Tetragonal Hf2Ta5C7 from first principles

The starting structure is that of TaC (Fm-3m), with 2/7 of the Ta replaced by Hf in one ordered arrangement.

How was it computed?
PBE: plane-wave DFT (VASP), gave the structure
SevenNet-0: machine-learned potential, relaxed for itself

Computing times, on virtual CPUs of a shared server
Method | k-points | One run
PBE (VASP) | 9×9×9 | 2.8 min on 8 CPUs
SevenNet-0 | n/a | under 1 s on 1 CPU
One run is the wall time to compute the 14-atom cell from scratch, at fixed geometry with those k-points, plus any analysis of its bands, orbitals and charges, which differs between methods.

The density of states is a broadened average over interpolated bands, and can be 20% or more from the value at the Fermi level itself. The formation energy's elemental references include diamond-cubic C. The k-mesh alone can make changes of about 3% in the density of states, so its trend here is hardly resolved.

Where are the atoms?
The crystal is tetragonal (I4/mmm). Its primitive cell in POSCAR format:
Hf2Ta5C7
1.0
-2.2627 0 2.2627
-2.2627 0 -2.2627
0 -15.7955 2.2627
C Hf Ta
7 2 5
Direct
0.8556 0.1444 0.2889
0.2854 0.7146 0.4292
0.7146 0.2854 0.5708
0.1444 0.8556 0.7111
0.572 0.428 0.8561
0 0 0
0.428 0.572 0.1439
0.928 0.072 0.144
0.072 0.928 0.856
0.3565 0.6435 0.2871
0.7852 0.2148 0.4295
0.2148 0.7852 0.5705
0.6435 0.3565 0.7129
0.5 0.5 0

What does the calculation predict?
Formation energy (eV/atom): PBE gives −0.759, SevenNet-0 gives −0.763
Volume per atom (Å³): PBE gives 11.55, SevenNet-0 gives 11.57
Bulk modulus (GPa): SevenNet-0 gives 308
Density of states within 0.4 eV of E_F (states/eV per atom): PBE gives 0.29

It has no band gap in PBE, and the states at the Fermi level are mainly Ta d and C p.

What is known of its stability?
At 0 K, SevenNet-0 finds no imaginary vibration in a supercell of 56 atoms.